Relaxed structures: Ca4Sb2S

In Ca4Sb2S, one Sb atom in 8 was replaced by Se, Te or Bi. All runs used one cell of 28 atoms, in which the atoms and the lattice relaxed.

Te substituting for Sb in Ca4Sb2S (I-42d), 1 in 8, spin-polarized, relaxed in HSE06:
28
Lattice="0 9.2545 -0.0142 9.011 0 0 0 0.0152 -9.7665" pbc="T T T"
Ca 6.373 0.626 -9.327
Ca 2.839 8.575 -9.279
Sb 5.791 6.954 -8.556
Te 3.238 2.327 -8.549
Ca 6.373 4.028 -7.772
Ca 2.839 5.334 -7.834
S 0.119 4.671 -6.994
Ca 0.629 1.87 -6.65
Ca 8.4 7.454 -6.695
Sb 6.756 1.153 -6.229
Sb 2.264 8.203 -6.105
Ca 5.138 7.428 -5.589
S 4.441 4.688 -5.467
Ca 3.919 1.906 -5.43
Ca 1.647 5.284 -4.43
Ca 7.084 3.934 -4.251
Sb 1.179 2.319 -3.666
Sb 7.716 6.947 -3.673
Ca 7.084 0.705 -3.081
Ca 1.647 8.609 -2.916
Ca 3.919 2.733 -1.902
S 4.441 9.206 -1.879
Ca 5.138 6.466 -1.757
Sb 2.264 5.691 -1.241
Sb 6.756 3.485 -1.103
Ca 0.629 2.769 -0.682
Ca 8.4 6.439 -0.651
S 0.119 9.222 -0.353

Te substituting for Sb in Ca4Sb2S (I-42d), 1 in 8, spin-polarized, relaxed in PBEsol:
28
Lattice="0 9.0964 0.0079 8.9072 0 0 0 -0.0079 -9.5506" pbc="T T T"
Ca 6.239 0.62 -9.081
Ca 2.769 8.403 -9.068
Te 3.243 2.267 -8.355
Sb 5.651 6.815 -8.351
Ca 6.239 3.915 -7.628
Ca 2.769 5.228 -7.634
S 0.058 4.535 -6.844
Ca 0.592 1.78 -6.557
Ca 8.292 7.288 -6.575
Sb 6.649 1.112 -5.996
Sb 2.234 8.023 -5.968
Ca 5.088 7.277 -5.378
Ca 3.808 1.788 -5.321
S 4.42 4.524 -5.239
Ca 7.163 3.889 -4.258
Ca 1.701 5.198 -4.3
Sb 1.152 2.271 -3.58
Sb 7.719 6.819 -3.576
Ca 7.163 0.654 -2.901
Ca 1.701 8.441 -2.851
S 4.42 0.019 -1.92
Ca 3.808 2.755 -1.838
Ca 5.088 6.361 -1.774
Sb 6.649 3.43 -1.163
Sb 2.234 5.616 -1.183
Ca 0.592 2.762 -0.602
Ca 8.292 6.351 -0.576
S 0.058 0.008 -0.315

Te substituting for Sb in Ca4Sb2S (I-42d), 1 in 8, spin-polarized, relaxed in r2SCAN:
28
Lattice="0 9.2428 -0.0144 9.0074 0 0 0 0.0155 -9.7152" pbc="T T T"
Ca 6.363 0.628 -9.274
Ca 2.839 8.564 -9.23
Te 3.261 2.324 -8.504
Sb 5.773 6.946 -8.512
Ca 2.839 5.328 -7.793
Ca 6.363 4.021 -7.735
S 0.115 4.661 -7.003
Ca 8.393 7.451 -6.671
Ca 0.632 1.852 -6.633
Sb 6.754 1.152 -6.191
Sb 2.263 8.184 -6.074
Ca 5.138 7.42 -5.546
Ca 3.915 1.89 -5.388
S 4.437 4.678 -5.395
Ca 1.645 5.279 -4.404
Ca 7.086 3.924 -4.23
Sb 7.728 6.938 -3.654
Sb 1.17 2.316 -3.647
Ca 7.086 0.709 -3.064
Ca 1.645 8.597 -2.904
Ca 3.915 2.743 -1.905
S 4.437 9.198 -1.913
Ca 5.138 6.456 -1.762
Sb 2.263 5.692 -1.234
Sb 6.754 3.481 -1.103
Ca 0.632 2.781 -0.661
Ca 8.393 6.425 -0.637
S 0.115 9.215 -0.305

Bi substituting for Sb in Ca4Sb2S (I-42d), 1 in 8, relaxed in HSE06:
28
Lattice="0 9.1266 0.0134 9.1961 0 0 0 -0.014 -9.569" pbc="T T T"
S 9.195 9.101 -9.478
Ca 6.418 0.625 -8.998
Ca 2.795 8.452 -8.997
Bi 3.457 2.269 -8.37
Sb 5.756 6.833 -8.363
Ca 6.418 3.914 -7.742
Ca 2.795 5.214 -7.729
S 9.195 4.565 -7.247
Ca 0.648 1.751 -6.633
Ca 8.54 7.369 -6.64
Sb 6.903 1.192 -5.981
Sb 2.291 7.919 -5.971
Ca 3.959 1.708 -5.255
Ca 5.239 7.377 -5.28
S 4.595 4.552 -4.573
Ca 7.413 3.916 -4.215
Ca 1.775 5.202 -4.212
Sb 1.162 2.276 -3.585
Sb 8.026 6.84 -3.578
Ca 7.413 0.637 -2.955
Ca 1.775 8.477 -2.945
S 4.595 0.001 -2.597
Ca 3.959 2.844 -1.915
Ca 5.239 6.302 -1.877
Sb 6.903 3.36 -1.189
Sb 2.291 5.761 -1.185
Ca 0.648 2.802 -0.537
Ca 8.54 6.311 -0.517

Bi substituting for Sb in Ca4Sb2S (I-42d), 1 in 8, relaxed in PBEsol:
28
Lattice="0 9.0262 0.0155 9.0562 0 0 0 -0.0163 -9.3988" pbc="T T T"
S -0.001 9 -9.376
Ca 6.299 0.618 -8.877
Ca 2.777 8.352 -8.877
Bi 3.416 2.242 -8.22
Sb 5.658 6.755 -8.212
Ca 6.299 3.867 -7.563
Ca 2.777 5.159 -7.547
S -0.001 4.511 -7.048
Ca 0.638 1.723 -6.524
Ca 8.409 7.291 -6.53
Sb 6.795 1.137 -5.874
Sb 2.258 7.871 -5.864
Ca 3.894 1.69 -5.154
Ca 5.163 7.295 -5.18
S 4.524 4.5 -4.578
Ca 7.32 3.869 -4.175
Ca 1.728 5.147 -4.17
Sb 1.131 2.25 -3.521
Sb 7.916 6.764 -3.513
Ca 7.32 0.632 -2.866
Ca 1.728 8.38 -2.856
S 4.524 0.001 -2.463
Ca 3.894 2.811 -1.887
Ca 5.163 6.232 -1.846
Sb 6.795 3.363 -1.168
Sb 2.258 5.656 -1.162
Ca 0.638 2.778 -0.517
Ca 8.409 6.236 -0.496

Bi substituting for Sb in Ca4Sb2S (I-42d), 1 in 8, relaxed in r2SCAN:
28
Lattice="0 9.13 0.0128 9.184 0 0 0 -0.0134 -9.5257" pbc="T T T"
S 9.183 9.106 -9.464
Ca 6.397 0.627 -8.969
Ca 2.803 8.455 -8.969
Bi 3.448 2.271 -8.332
Sb 5.752 6.836 -8.325
Ca 6.397 3.915 -7.694
Ca 2.803 5.217 -7.682
S 9.183 4.565 -7.187
Ca 0.646 1.747 -6.603
Ca 8.529 7.374 -6.61
Sb 6.893 1.183 -5.954
Sb 2.289 7.931 -5.944
Ca 5.233 7.38 -5.26
Ca 3.952 1.711 -5.235
S 4.589 4.554 -4.597
Ca 7.412 3.916 -4.207
Ca 1.764 5.205 -4.204
Sb 1.163 2.277 -3.569
Sb 8.014 6.842 -3.563
Ca 7.412 0.639 -2.931
Ca 1.764 8.48 -2.921
S 4.589 0.001 -2.54
Ca 3.952 2.844 -1.902
Ca 5.233 6.305 -1.865
Sb 6.893 3.372 -1.184
Sb 2.289 5.753 -1.181
Ca 0.646 2.808 -0.535
Ca 8.529 6.311 -0.515
